Relaxed structures: Y3Sc2In2N7

In Y3Sc2In2N7, one In atom in 4 (site 2 of 2) was replaced by Cd, Sn or Pb. All runs used one cell of 28 atoms, in which the atoms and the lattice relaxed.

Y3Sc2In2N7 (Imm2), relaxed in r2SCAN:
{"group": "Imm2", "cell": {"a": 3.343, "b": 4.756, "c": 23.182}, "sites": [["In", "2a", 0, 0, 0.0012], ["In", "2a", 0, 0, 0.5727], ["N", "2b", 0, 0.5, 0.0041], ["N", "2b", 0, 0.5, 0.1415], ["N", "2b", 0, 0.5, 0.2895], ["N", "2b", 0, 0.5, 0.426], ["N", "2b", 0, 0.5, 0.5716], ["N", "2b", 0, 0.5, 0.7077], ["N", "2b", 0, 0.5, 0.8581], ["Sc", "2a", 0, 0, 0.1393], ["Sc", "2a", 0, 0, 0.8583], ["Y", "2a", 0, 0, 0.2864], ["Y", "2a", 0, 0, 0.4318], ["Y", "2a", 0, 0, 0.7116]]}

Y3Sc2In2N7 (Imm2), relaxed in PBEsol:
{"group": "Imm2", "cell": {"a": 3.327, "b": 4.727, "c": 23.024}, "sites": [["In", "2a", 0, 0, 0.0009], ["In", "2a", 0, 0, 0.573], ["N", "2b", 0, 0.5, 0.004], ["N", "2b", 0, 0.5, 0.1421], ["N", "2b", 0, 0.5, 0.2893], ["N", "2b", 0, 0.5, 0.4252], ["N", "2b", 0, 0.5, 0.5718], ["N", "2b", 0, 0.5, 0.7077], ["N", "2b", 0, 0.5, 0.8581], ["Sc", "2a", 0, 0, 0.1396], ["Sc", "2a", 0, 0, 0.8582], ["Y", "2a", 0, 0, 0.2864], ["Y", "2a", 0, 0, 0.4319], ["Y", "2a", 0, 0, 0.7119]]}

Cd substituting for In (site 2 of 2) in Y3Sc2In2N7 (Imm2), 1 in 4, relaxed in r2SCAN:
28
Lattice="3.3541 4.7605 0 -3.3536 4.7602 0 -1.6771 -2.3803 11.5957" pbc="T T T"
In 0 0 0.04
In 0 4.76 0.041
N -0.027 2.381 0.05
N 0.028 7.14 0.05
In -1.677 2.38 1.682
Cd 1.677 2.38 1.695
N -1.677 4.674 1.67
N 1.678 4.846 1.67
Sc 0 0 3.214
Sc 0 4.76 3.212
N -0.025 2.382 3.323
N 0.026 7.139 3.323
N -1.677 4.764 4.834
N 1.678 4.756 4.834
Y -1.677 2.38 4.917
Y 1.677 2.38 4.878
Y 0 0 6.636
Y 0 4.76 6.627
N -3.352 2.381 6.727
N -0.001 2.379 6.727
N -1.678 -0.002 8.295
Sc -1.677 2.38 8.315
Sc 1.677 2.38 8.309
N -1.676 4.763 8.295
N -3.353 2.384 9.871
N 0 2.377 9.871
Y 0 0 10.042
Y 0 4.76 10

Cd substituting for In (site 2 of 2) in Y3Sc2In2N7 (Imm2), 1 in 4, relaxed in PBEsol:
28
Lattice="3.3363 4.7304 0 -3.3357 4.73 0 -1.6681 -2.3652 11.51" pbc="T T T"
In 0 0 0.033
In 0 4.73 0.034
N -0.024 2.366 0.051
N 0.025 7.094 0.051
In -1.668 2.365 1.676
Cd 1.668 2.365 1.693
N -1.668 4.651 1.662
N 1.669 4.81 1.662
Sc 0 0 3.191
Sc 0 4.73 3.189
N -0.023 2.367 3.306
N 0.024 7.093 3.306
Y 1.668 2.365 4.847
N -1.668 4.734 4.8
N 1.669 4.727 4.8
Y -1.668 2.365 4.884
Y 0 0 6.585
Y 0 4.73 6.577
N -3.334 2.366 6.674
N -0.001 2.364 6.674
N -1.669 -0.003 8.235
Sc 1.668 2.365 8.245
N -1.667 4.733 8.235
Sc -1.668 2.365 8.25
N -3.336 2.368 9.781
N 0 2.362 9.781
Y 0 4.73 9.928
Y 0 0 9.97

Sn substituting for In (site 2 of 2) in Y3Sc2In2N7 (Imm2), 1 in 4, relaxed in r2SCAN:
28
Lattice="3.3205 4.7561 0 -3.3204 4.756 0 -1.6602 -2.378 11.5985" pbc="T T T"
In 0 0 0.006
In 0 4.756 0.005
N 0.03 2.378 0.156
N -0.03 7.134 0.156
N 1.66 4.658 1.648
N -1.66 4.854 1.648
In -1.66 2.378 1.69
Sn 1.66 2.378 1.687
N 0.03 2.378 3.215
N -0.03 7.134 3.215
Sc 0 0 3.269
Sc 0 4.756 3.269
N -1.661 4.75 4.797
N 1.661 4.762 4.797
Y -1.66 2.378 4.939
Y 1.66 2.378 4.962
Y 0 0 6.637
Y 0 4.756 6.641
N -3.316 2.379 6.697
N -0.004 2.377 6.697
N -1.664 -0.001 8.334
Sc -1.66 2.378 8.295
Sc 1.66 2.378 8.301
N -1.656 4.757 8.334
N -3.321 2.373 9.912
N 0.001 2.383 9.912
Y 0 0 9.97
Y 0 4.756 9.991

Sn substituting for In (site 2 of 2) in Y3Sc2In2N7 (Imm2), 1 in 4, relaxed in PBEsol:
28
Lattice="3.3042 4.7266 0 -3.3042 4.7265 0 -1.6521 -2.3633 11.5255" pbc="T T T"
N 0.028 2.363 0.149
N -0.028 7.09 0.149
N 1.652 4.636 1.644
N -1.652 4.818 1.644
In -1.652 2.363 1.686
Sn 1.652 2.363 1.682
N 0.028 2.363 3.21
N -0.028 7.09 3.21
Sc 0 0 3.255
Sc 0 4.727 3.255
N -1.653 4.721 4.772
N 1.653 4.732 4.772
Y -1.652 2.363 4.91
Y 1.652 2.363 4.935
Y 0 0 6.594
Y 0 4.727 6.598
N -3.3 2.364 6.653
N -0.004 2.363 6.653
Sc -1.652 2.363 8.241
Sc 1.652 2.363 8.246
N -1.656 -0.001 8.282
N -1.648 4.727 8.282
N -3.305 2.358 9.828
N 0.001 2.368 9.828
Y 0 0 9.905
Y 0 4.727 9.928
In -1.652 2.363 11.522
In 1.652 2.363 11.523

Pb substituting for In (site 2 of 2) in Y3Sc2In2N7 (Imm2), 1 in 4, relaxed in r2SCAN:
28
Lattice="3.3584 4.7671 0 -3.3586 4.7673 0 -1.6792 -2.3836 11.6843" pbc="T T T"
N -0.032 2.383 0.034
N 0.032 7.151 0.034
In -1.679 2.384 1.697
Pb 1.679 2.384 1.695
N -1.679 4.706 1.668
N 1.679 4.828 1.668
Sc 0 0 3.312
Sc 0 4.767 3.311
N -0.023 2.383 3.362
N 0.023 7.151 3.362
N -1.68 4.773 4.849
N 1.679 4.762 4.849
Y -1.679 2.384 4.985
Y 1.679 2.384 4.987
Y 0 0 6.7
Y 0 4.767 6.7
N -3.358 2.383 6.779
N 0 2.384 6.779
N -1.679 0 8.355
Sc -1.679 2.384 8.36
Sc 1.679 2.384 8.361
N -1.679 4.767 8.355
Y 0 0 10.047
N -3.359 2.389 9.961
N 0 2.378 9.961
Y 0 4.767 10.05
In -1.679 2.384 11.68
In 1.679 2.384 11.679

Pb substituting for In (site 2 of 2) in Y3Sc2In2N7 (Imm2), 1 in 4, relaxed in PBEsol:
28
Lattice="3.328 4.7368 0 -3.3277 4.7366 0 -1.664 -2.3684 11.5873" pbc="T T T"
N -0.017 2.369 0.069
N 0.017 7.105 0.069
In -1.664 2.368 1.692
Pb 1.664 2.368 1.688
N -1.664 4.718 1.652
N 1.664 4.756 1.652
Sc 0 0 3.293
N -0.012 2.369 3.31
Sc 0 4.737 3.293
N 0.012 7.105 3.31
N -1.664 4.739 4.803
N 1.664 4.735 4.803
Y -1.664 2.368 4.951
Y 1.664 2.368 4.961
Y 0 0 6.637
Y 0 4.737 6.639
N -3.327 2.368 6.715
N -0.001 2.368 6.715
N -1.666 0 8.3
Sc -1.664 2.368 8.28
Sc 1.664 2.368 8.282
N -1.662 4.737 8.3
Y 0 0 9.949
N -3.328 2.37 9.878
N 0 2.367 9.878
Y 0 4.737 9.961
In -1.664 2.368 11.57
In 1.664 2.368 11.57
